Relaxed structures: NaAg3ZrTe4

In NaAg3ZrTe4, every Te atom was replaced by S or Se. Each began in the structure of NaAg3ZrTe4, and the atoms and the lattice relaxed within its symmetry.

NaAg3ZrTe4 (P-43m), relaxed in PBEsol (our DFT code):
{"group": "P-43m", "cell": {"a": 6.556}, "sites": [["Ag", "3c", 0, 0.5, 0.5], ["Na", "1a", 0, 0, 0], ["Te", "4e", 0.2599, 0.2599, 0.2599], ["Zr", "1b", 0.5, 0.5, 0.5]]}

NaAg3ZrTe4 (P-43m), relaxed in r2SCAN+rVV10 (our DFT code):
{"group": "P-43m", "cell": {"a": 6.599}, "sites": [["Ag", "3c", 0, 0.5, 0.5], ["Na", "1a", 0, 0, 0], ["Te", "4e", 0.2597, 0.2597, 0.2597], ["Zr", "1b", 0.5, 0.5, 0.5]]}

NaAg3ZrTe4 (P-43m), relaxed in HSE06 (our DFT code):
{"group": "P-43m", "cell": {"a": 6.685}, "sites": [["Ag", "3c", 0, 0.5, 0.5], ["Na", "1a", 0, 0, 0], ["Te", "4e", 0.2632, 0.2632, 0.2632], ["Zr", "1b", 0.5, 0.5, 0.5]]}

NaAg3ZrTe4 (P-43m), relaxed in LDA (CP2K):
{"group": "P-43m", "cell": {"a": 6.49}, "sites": [["Ag", "3c", 0, 0.5, 0.5], ["Na", "1a", 0, 0, 0], ["Te", "4e", 0.2581, 0.2581, 0.2581], ["Zr", "1b", 0.5, 0.5, 0.5]]}
